Trigonal CuGe2ZrO5 from first principles

CuGe2ZrO5 was built from MgGe2SnO5 (P3m1; itself made from Ge2Sb2Te5 by substitution) by replacing Mg by Cu, then replacing Sn by Zr.

Method
rev-vdW-DF2: plane-wave DFT (VASP), gave the structure

Computing times, on virtual CPUs of a shared server
Method | k-points | One run
rev-vdW-DF2 (VASP) | 12×12×2 | 2.4 min on 4 CPUs
r2SCAN+rVV10 (VASP) | 12×12×2 | 9.2 min on 6 CPUs
One run is the wall time to compute the 9-atom cell from scratch, at fixed geometry with those k-points, plus any analysis of its bands, orbitals and charges, which differs between methods.

The density of states is a broadened average over interpolated bands, and can be 20% or more from the value at the Fermi level itself.

Structure
The crystal is trigonal, P3m1 (No. 156), with a = 3.200 Å, c = 15.105 Å. Its sites are O 1a (0, 0, 0.0306), 1c (2/3, 1/3, 0.7765), 1b (1/3, 2/3, 0.2875), 1b (1/3, 2/3, 0.5994), 1c (2/3, 1/3, 0.4192); Cu 1a (0, 0, 0.6042); Ge 1b (1/3, 2/3, 0.8362), 1c (2/3, 1/3, 0.0908); Zr 1a (0, 0, 0.3555).

Properties
Property | rev-vdW-DF2
Formation energy (eV/atom) | −1.660
Volume per atom (Å³) | 14.89
Density of states at E_F (states/eV per atom) | 0.23

It has no band gap in rev-vdW-DF2, and the states at the Fermi level are mainly Cu d and O p. Local-orbital LDA in the program CP2K disagrees on the volume per atom, giving 13.69 Å³.